Relaxed structures: PbS

In PbS, every Pb atom was replaced by Ba or La. Each began in the structure of PbS, and the atoms and the lattice relaxed within its symmetry.

LaS (Fm-3m), relaxed in r2SCAN (VASP):
{"group": "Fm-3m", "cell": {"a": 5.883}, "sites": [["La", "4a", 0, 0, 0], ["S", "4b", 0, 0, 0.5]]}

BaS (Fm-3m), held on the lattice of PbS, relaxed in r2SCAN (VASP):
{"group": "Fm-3m", "cell": {"a": 5.974}, "sites": [["Ba", "4a", 0, 0, 0], ["S", "4b", 0, 0, 0.5]]}
